Computed properties of AgTaPt2 (Pmm2)

This crystal was derived from MgTaPt2 (Pmm2) by replacing Mg by Ag.

We optimised the atoms and lattice with plane-wave r2SCAN in our DFT code, keeping the symmetry. For comparison we relaxed it with PBEsol (our DFT code).

Computing times, on virtual CPUs of a shared AMD EPYC server
Method | k-points | One run
r2SCAN (our DFT code) | 14×8×8 | 85 s on 1 CPU
PBEsol (our DFT code) | 14×8×8 | 53 s on 1 CPU
MS2 (GPAW) | 14×8×8 | not given
r2SCAN-L (VASP) | 14×8×8 | not given
HSE06 (our DFT code) | 11×7×7 | 91 s on 4 CPUs
HISS+SOC (our DFT code) | 11×7×7 | 3.6 min on 12 CPUs
One run is the wall time to compute the 4-atom cell from scratch, at fixed geometry with those k-points, plus any analysis of its bands, orbitals and charges, which differs between methods.

The plasma energy is the unscreened one, from the bands' slopes on the Fermi surface, which was sampled on a fine grid of its own, and not on the k-mesh. It is not the plasmon's energy, which is shifted by transitions between bands. Among metals that have been measured, Drude fits to optical data mostly come within 10% of such values for simple and noble metals. They are up to about 40% lower for transition metals and their compounds, and lower still for strongly correlated ones. The mean over directions is a root mean square. Spin-orbit coupling can matter with Pt and Ta: in tests on metals with 5d elements, it lowered the plasma energy by 5% typically and 17% at most. The resistivity is only the part that phonons cause in a perfect, ordered crystal, by the Boltzmann equation with harmonic phonons and no thermal expansion. In tests, half of 74 compounds measured 1.1 to 2 times r2SCAN's value, or 1.2 to 2.1 times PBEsol's, in part from their defects. A quarter measured more, carbides often several times as much, and a few about a third less than was computed. Spin-orbit coupling is left out, and can matter with Pt or Ta: in tests with Ta, W, Re, Ir and Pt, leaving it out put the resistivity 4 to 36% low. The mean over directions is the inverse of the mean conductivity, and is near a polycrystal's value.

The crystal is orthorhombic (Pmm2). Its primitive cell in POSCAR format:
AgTaPt2
1.0
2.8051 0 0
0 4.6681 0
0 0 4.9198
Ag Ta Pt
1 1 2
Direct
0 0 0.0416
0 0.5 0.3835
0.5 0 0.5411
0.5 0.5 0.8848

At 0 K, r2SCAN finds no imaginary vibration in a supercell of 180 atoms.

Formation energy (eV/atom): r2SCAN gives −0.342, PBEsol gives −0.330
Volume per atom (Å³): r2SCAN gives 16.11, PBEsol gives 15.80
Resistivity from phonons at 300 K (mean over directions), in μΩ cm: r2SCAN gives 17.4, PBEsol gives 15.7
Drude plasma energy (mean over directions), in eV: r2SCAN gives 5.62, PBEsol gives 5.55

It has no band gap in r2SCAN, and the states at the Fermi level are mainly Ta d and Pt d. It has none in HSE06 or HISS+SOC either.